Relaxed structures: Sr3Ru2O7

A uniaxial stress strained Sr3Ru2O7 along [110]. Positive strain is tensile. The atoms and the rest of the lattice relaxed, so that the only stress is the imposed one.

Sr3Ru2O7 (I4/mmm), spin-polarized, unstable to distortion according to a learned potential, relaxed in PBE (VASP):
{"group": "I4/mmm", "cell": {"a": 3.972, "c": 20.473}, "sites": [["O", "2a", 0, 0, 0], ["O", "4e", 0, 0, 0.1958], ["O", "8g", 0, 0.5, 0.0965], ["Ru", "4e", 0, 0, 0.0977], ["Sr", "2b", 0, 0, 0.5], ["Sr", "4e", 0, 0, 0.316]]}

Sr3Ru2O7 (I4/mmm), -0.75% uniaxial strain along [110], spin-polarized, relaxed in PBE (VASP):
{"group": "Fmmm", "cell": {"a": 5.574, "b": 5.633, "c": 20.506}, "sites": [["O", "4b", 0, 0, 0.5], ["O", "8i", 0, 0, 0.3042], ["O", "16j", 0.25, 0.25, 0.0966], ["Ru", "8i", 0, 0, 0.4023], ["Sr", "4a", 0, 0, 0], ["Sr", "8i", 0, 0, 0.1841]]}

Sr3Ru2O7 (I4/mmm), -1.5% uniaxial strain along [110], spin-polarized, relaxed in PBE (VASP):
{"group": "Fmmm", "cell": {"a": 5.532, "b": 5.65, "c": 20.541}, "sites": [["O", "4a", 0, 0, 0], ["O", "8i", 0, 0, 0.1958], ["O", "16j", 0.25, 0.25, 0.0966], ["Ru", "8i", 0, 0, 0.0977], ["Sr", "4b", 0, 0, 0.5], ["Sr", "8i", 0, 0, 0.3157]]}

Sr3Ru2O7 (I4/mmm), -2.25% uniaxial strain along [110], spin-polarized, relaxed in PBE (VASP):
{"group": "Fmmm", "cell": {"a": 5.49, "b": 5.666, "c": 20.581}, "sites": [["O", "4b", 0, 0, 0.5], ["O", "8i", 0, 0, 0.3043], ["O", "16j", 0.25, 0.25, 0.0967], ["Ru", "8i", 0, 0, 0.4023], ["Sr", "4a", 0, 0, 0], ["Sr", "8i", 0, 0, 0.1844]]}

Sr3Ru2O7 (I4/mmm), -2.25% uniaxial strain along [110], other dimensions held, spin-polarized, relaxed in PBE (VASP):
{"group": "Fmmm", "cell": {"a": 5.49, "b": 5.617, "c": 20.474}, "sites": [["O", "4a", 0, 0, 0], ["O", "8i", 0, 0, 0.1962], ["O", "16j", 0.25, 0.25, 0.0967], ["Ru", "8i", 0, 0, 0.0979], ["Sr", "4b", 0, 0, 0.5], ["Sr", "8i", 0, 0, 0.3154]]}
